Relaxed structures: Ni2Cu

Superlattices of Ni2Cu and Ni2Au were built with (0001) interfaces. Each has n planes of Cu and then n of Au, and n was varied. Indices refer to the conventional cell of the ordered crystal (P-3m1). On the cubic axes of the simpler crystal in which Ni and Cu aren't told apart, (0001) is of the type {111}. Each stands free: its atoms and lattice relaxed, so the two kinds of layer share one in-plane lattice. The two pure crystals are given unstrained, in the same structure.

Ni2Cu (P-3m1), spin-polarized, relaxed in PBEsol (VASP):
{"group": "P-3m1", "cell": {"a": 2.465, "c": 6.073}, "sites": [["Cu", "1a", 0, 0, 0], ["Ni", "2d", "1/3", "2/3", 0.3371]]}

Ni4CuAu (P-3m1), 2 + 2 superlattice, spin-polarized, relaxed in PBEsol (VASP):
{"group": "P-3m1", "cell": {"a": 2.596, "c": 24.516}, "sites": [["Au", "2c", 0, 0, 0.1306], ["Cu", "2c", 0, 0, 0.3804], ["Ni", "2d", "1/3", "2/3", 0.0382], ["Ni", "2d", "1/3", "2/3", 0.2998], ["Ni", "2d", "1/3", "2/3", 0.5387], ["Ni", "2d", "1/3", "2/3", 0.7776]]}
